Crystal record: Pb2Si4C3Ge3 (P3m1)

This crystal was modelled from Sn2Si4C3Ge3 (P3m1; itself made from SiC by substitution) by replacing Sn by Pb.

How was it computed?
rev-vdW-DF2: plane-wave DFT (VASP), gave the structure

Computing times, on virtual CPUs of a shared server
Method | k-points | One run
rev-vdW-DF2 (VASP) | 12×12×2 | not given
r2SCAN (GPAW) | 12×12×2 | 4.8 min on 8 CPUs
One run is the wall time to compute the 12-atom cell from scratch, at fixed geometry with those k-points, plus any analysis of its bands, orbitals and charges, which differs between methods.

A machine-learned potential finds that this structure, once disturbed, distorts and gains at least 71 meV per atom. The density of states is a broadened average over interpolated bands, and can be 20% or more from the value at the Fermi level itself. The formation energy's elemental references include diamond-cubic C.

Where are the atoms?
The crystal is trigonal, P3m1 (No. 156), with a = 3.168 Å, c = 23.748 Å. Its sites are C 1b (1/3, 2/3, 0.8735), 1b (1/3, 2/3, 0.3473), 1a (0, 0, 0.2418); Si 1c (2/3, 1/3, 0.8552), 1a (0, 0, 0.3207), 1c (2/3, 1/3, 0.2146), 1b (1/3, 2/3, 0.4264); Ge 1c (2/3, 1/3, 0.7475), 1a (0, 0, 0.4944), 1c (2/3, 1/3, 0.1100); Pb 1a (0, 0, 0.6343), 1b (1/3, 2/3, 0.9805).

What is known of its stability?
In rev-vdW-DF2 it is unstable against its elements.

What does the calculation predict?
Property | rev-vdW-DF2
Formation energy (eV/atom) | 0.181
Volume per atom (Å³) | 17.20
Density of states within 0.4 eV of E_F (states/eV per atom) | 0.26

It has no band gap in rev-vdW-DF2, and the states at the Fermi level are mainly Ge p and Pb p.